Relaxed structures: TiPtSi

One point defect at a time was put into TiPtSi: Pt vacancy; Si-on-Pt antisite; C interstitial. The perfect cell has 24 atoms. Its lattice was held, and the atoms relaxed.

A neutral Pt vacancy in TiPtSi (Pnma), 24-atom cell, relaxed in r2SCAN:
23
Lattice="-6.3534 3.7915 0 6.3534 3.7915 0 0 3.7915 -7.3462" pbc="T T T"
Pt 4.134 8.531 -6.869
Si 1.604 8.531 -6.464
Si 1.729 4.739 -6.443
Ti -0.165 6.617 -6.04
Ti -0.165 10.445 -6.04
Ti 3.025 6.62 -4.981
Ti -3.329 6.651 -4.981
Si -1.544 8.531 -4.745
Si -1.525 4.739 -4.567
Pt 0.929 4.739 -4.152
Pt 0.977 8.531 -4.149
Pt -0.949 2.807 -3.175
Pt -0.949 6.672 -3.175
Si 1.54 2.859 -2.762
Si 1.54 6.62 -2.762
Ti -2.984 4.739 -2.393
Ti 3.392 4.739 -2.39
Ti 0.167 0.948 -1.294
Ti 0.092 4.739 -1.291
Si -1.7 2.965 -0.841
Si -1.7 6.514 -0.841
Pt 2.235 2.835 -0.465
Pt -4.118 2.852 -0.465

A neutral Pt vacancy in TiPtSi (Pnma), 24-atom cell, relaxed in PBEsol:
23
Lattice="-6.3022 3.7795 0 6.3022 3.7795 0 0 3.7795 -7.3255" pbc="T T T"
Pt 4.105 8.504 -6.864
Si 1.732 4.724 -6.418
Si 1.587 8.504 -6.44
Ti -0.16 6.581 -6.014
Ti -0.16 10.426 -6.014
Ti -3.31 6.621 -4.97
Ti 2.992 6.608 -4.97
Si -1.546 8.504 -4.767
Si -1.518 4.724 -4.556
Pt 0.929 4.724 -4.127
Pt 0.954 8.504 -4.132
Pt -0.949 2.795 -3.173
Pt -0.949 6.654 -3.173
Si 1.532 2.845 -2.752
Si 1.532 6.604 -2.752
Ti -2.962 4.724 -2.392
Ti 3.377 4.724 -2.378
Ti 0.166 0.945 -1.287
Ti 0.109 4.724 -1.302
Si -1.684 2.977 -0.826
Si -1.684 6.472 -0.826
Pt -4.089 2.841 -0.459
Pt 2.213 2.829 -0.459

A neutral Si-on-Pt antisite in TiPtSi (Pnma), 24-atom cell, relaxed in r2SCAN:
24
Lattice="-6.3534 3.7915 0 6.3534 3.7915 0 0 3.7915 -7.3462" pbc="T T T"
Pt 4.116 8.531 -6.867
Si -2.057 8.531 -6.753
Si 1.66 4.739 -6.475
Si 1.683 8.531 -6.421
Ti -0.2 6.701 -6.07
Ti -0.2 10.361 -6.07
Ti 3.058 6.513 -5.001
Ti -3.295 6.758 -5.001
Si -1.542 4.739 -4.597
Si -1.419 8.531 -4.503
Pt 0.918 4.739 -4.205
Pt 1.034 8.531 -4.124
Pt -0.941 2.866 -3.172
Pt -0.941 6.613 -3.172
Si 1.531 2.88 -2.794
Si 1.531 6.599 -2.794
Ti -2.981 4.739 -2.388
Ti 3.319 4.739 -2.413
Ti 0.179 0.948 -1.292
Ti 0.015 4.739 -1.197
Si -1.724 2.839 -0.914
Si -1.724 6.64 -0.914
Pt -4.188 2.829 -0.509
Pt 2.166 2.858 -0.509

A neutral Si-on-Pt antisite in TiPtSi (Pnma), 24-atom cell, relaxed in PBEsol:
24
Lattice="-6.3022 3.7795 0 6.3022 3.7795 0 0 3.7795 -7.3255" pbc="T T T"
Pt 4.083 8.504 -6.852
Si -2.06 8.504 -6.76
Si 1.626 4.724 -6.446
Si 1.655 8.504 -6.401
Ti -0.202 6.671 -6.046
Ti -0.202 10.337 -6.046
Ti 3.02 6.498 -4.99
Ti -3.282 6.73 -4.99
Si -1.546 4.724 -4.583
Si -1.428 8.504 -4.502
Pt 0.912 4.724 -4.174
Pt 1.019 8.504 -4.109
Pt -0.932 2.856 -3.177
Pt -0.932 6.593 -3.177
Si 1.53 2.866 -2.777
Si 1.53 6.583 -2.777
Ti -2.955 4.724 -2.376
Ti 3.303 4.724 -2.395
Ti 0.186 0.945 -1.296
Ti 0.033 4.724 -1.208
Si -1.689 2.825 -0.92
Si -1.689 6.624 -0.92
Pt -4.142 2.823 -0.492
Pt 2.16 2.846 -0.492

A neutral C interstitial in TiPtSi (Pnma), 24-atom cell, relaxed in r2SCAN:
25
Lattice="-6.3534 3.7915 0 6.3534 3.7915 0 0 3.7915 -7.3462" pbc="T T T"
Pt -2.242 8.54 -6.915
Pt 4.111 8.522 -6.915
Si 1.651 4.708 -6.428
Si 1.651 8.563 -6.428
Ti -0.158 6.635 -6.078
Ti -0.172 10.427 -6.109
Ti 3.013 6.635 -4.975
Ti -3.299 6.635 -4.909
Si -1.511 4.694 -4.654
Si -1.511 8.577 -4.654
Pt 0.961 4.709 -4.151
Pt 0.961 8.561 -4.151
Pt -0.883 6.635 -3.285
Pt -0.954 2.844 -3.189
Si 1.533 6.635 -2.795
Si 1.447 2.844 -2.724
C -2.94 6.635 -2.573
Ti -2.97 4.647 -2.437
Ti 3.383 4.832 -2.437
Ti 0.172 0.905 -1.271
Ti 0.172 4.782 -1.271
Si -1.692 6.635 -0.959
Si -1.597 2.844 -0.887
Pt -4.115 2.844 -0.512
Pt 2.116 2.844 -0.428

A neutral C interstitial in TiPtSi (Pnma), 24-atom cell, relaxed in PBEsol:
25
Lattice="-6.3022 3.7795 0 6.3022 3.7795 0 0 3.7795 -7.3255" pbc="T T T"
Pt -2.224 8.512 -6.902
Pt 4.078 8.496 -6.902
Si 1.629 4.694 -6.408
Si 1.629 8.534 -6.408
Ti -0.16 6.614 -6.054
Ti -0.176 10.394 -6.084
Ti 2.98 6.614 -4.966
Ti -3.282 6.614 -4.894
Si -1.508 4.679 -4.643
Si -1.508 8.55 -4.643
Pt 0.95 4.7 -4.131
Pt 0.95 8.529 -4.131
Pt -0.884 6.614 -3.283
Pt -0.948 2.835 -3.19
Si 1.533 6.614 -2.78
Si 1.443 2.835 -2.715
C -2.9 6.614 -2.591
Ti -2.943 4.633 -2.418
Ti 3.359 4.816 -2.418
Ti 0.177 0.903 -1.277
Ti 0.177 4.766 -1.277
Si -1.669 6.614 -0.954
Si -1.575 2.835 -0.888
Pt -4.082 2.835 -0.498
Pt 2.104 2.835 -0.427
